Computed properties of Sb2N2TeSe (P-1)

This crystal was built from SbNS (P21/c) by replacing S by Te, then replacing 50% of the Te by Se in an ordered pattern.

How was it computed?
Structure relaxed by rVV10 in our DFT code. Relaxed separately: BEEF-vdW (VASP).

Computing times, on virtual CPUs of a shared AMD EPYC server
Method | k-points | One run
rVV10 (our DFT code) | 3×5×4 | 96 s on 1 CPU
BEEF-vdW (VASP) | 3×5×4 | not given
HSE06+D3(BJ) (our DFT code) | 2×3×2 | 85 s on 1 CPU
One run is the wall time to compute the 12-atom cell from scratch, at fixed geometry with those k-points, plus any analysis of its bands, orbitals and charges, which differs between methods. Semilocal runs correct the energies, forces and stresses of HSE06+D3(BJ) (our DFT code) for a coarse k-mesh, and a single run's time leaves them out.

Spin-orbit coupling is left out of the properties listed below, though the crystal holds Sb and Te. BEEF-vdW is a GGA with nonlocal correlation for dispersion forces, fitted with surface chemistry in mind. BEEF-vdW typically makes a semiconductor's gap 0.9 eV too narrow. The geometry comes from the rVV10 functional, which tends to make lattice constants too large, by up to about 3%.

What does the calculation predict?
Property | rVV10 | BEEF-vdW
Band gap (eV) | 0.74 | 1.10
Formation energy (eV/atom) | 0.000 | −0.065
Volume per atom (Å³) | 33.05 | 37.73
Harmonic-mean electron mass (m_e) | 0.836 | 1.224

In rVV10 the gap is indirect; the valence edge is mainly Te p and Sb p; the conduction edge is mainly Sb p and Te p. rVV10 in the program VASP has no result, as its relaxation didn't settle in 14 steps. Local-orbital rev-vdW-DF2 in the program CP2K has no result, as its relaxation didn't settle in 14 steps.

What is known of its stability?
At 0 K, rVV10 finds it unstable, with imaginary vibration at the zone centre (down to 41i cm⁻¹), though the hybrid HSE06+D3(BJ) in our DFT code finds no imaginary vibration at the zone centre.

Where are the atoms?
data_Sb2N2TeSe
_symmetry_space_group_name_H-M 'P-1'
_symmetry_Int_Tables_number 2
_cell_length_a 4.832
_cell_length_b 8.675
_cell_length_c 9.624
_cell_angle_alpha 80.2
_cell_angle_beta 89.23
_cell_angle_gamma 86.06
loop_
_atom_site_label
_atom_site_fract_x
_atom_site_fract_y
_atom_site_fract_z
N1 0.1101 0.4794 0.5095
N2 0.3896 0.4975 0.0156
Te1 0.3436 0.8048 0.2294
Se1 0.7746 0.184 0.2654
Sb1 0.1658 0.1009 0.0786
Sb2 0.286 0.0865 0.576